Crystal record: Ti4AlSn (C2/m)

The starting structure is a calculated one from the Alexandria database (agm005784071).

The geometry is from r2SCAN (our DFT code, 500 eV cutoff) under symmetry constraints. Values from the hybrid HSE06 (our DFT code) follow a separate relaxation.

Computing times, on virtual CPUs of a shared AMD EPYC server
Method | k-points | One run
r2SCAN (our DFT code) | 12×12×5 | 66 s on 1 CPU
r2SCAN-L (VASP) | 12×12×5 | not given
r2SCAN+SOC (our DFT code) | 12×12×5 | 1.8 min on 2 CPUs
HSE06 (our DFT code) | 10×10×4 | 58 s on 4 CPUs
HSE12s (our DFT code) | 10×10×4 | 52 s on 4 CPUs
One run is the wall time to compute the 6-atom cell from scratch, at fixed geometry with those k-points, plus any analysis of its bands, orbitals and charges, which differs between methods.

The plasma energy is the unscreened one, from the bands' slopes on the Fermi surface, which was sampled on a fine grid of its own, and not on the k-mesh. It is not the plasmon's energy, which is shifted by transitions between bands. Among metals that have been measured, Drude fits to optical data mostly come within 10% of such values for simple and noble metals. They are up to about 40% lower for transition metals and their compounds, and lower still for strongly correlated ones. The mean over directions is a root mean square. The resistivity is only the part that phonons cause in a perfect, ordered crystal, by the Boltzmann equation with harmonic phonons and no thermal expansion. In tests, half of 74 compounds measured 1.1 to 2 times r2SCAN's value, or 1.2 to 2.1 times PBEsol's, in part from their defects. A quarter measured more, carbides often several times as much, and a few about a third less than was computed. The mean over directions is the inverse of the mean conductivity, and is near a polycrystal's value. HSE06 tends to make a metal's bands too wide and its moments too large, so a GGA is often nearer to measurement.

Monoclinic, C2/m (No. 12), with a = 9.907 Å, b = 3.103 Å, c = 7.327 Å, β = 111.7°
Al 2a (0, 0, 0)
Ti 4i (0.669, 0, 0.328), 4i (0.332, 0, 0.160)
Sn 2c (0, 0, 1/2)

At 0 K, r2SCAN finds no imaginary vibration in a supercell of 192 atoms.

Method | Formation energy (eV/atom) | Volume per atom (Å³) | Resistivity from phonons at 300 K (mean over directions), in μΩ cm | Drude plasma energy (mean over directions), in eV
r2SCAN | −0.320 | 17.44 | 29.7 | 3.41
HSE06 | −0.326 | 17.27 | n/a | n/a

It has no band gap in r2SCAN, and the states at the Fermi level are mainly Ti d. It has none in HSE06 or HSE12s either.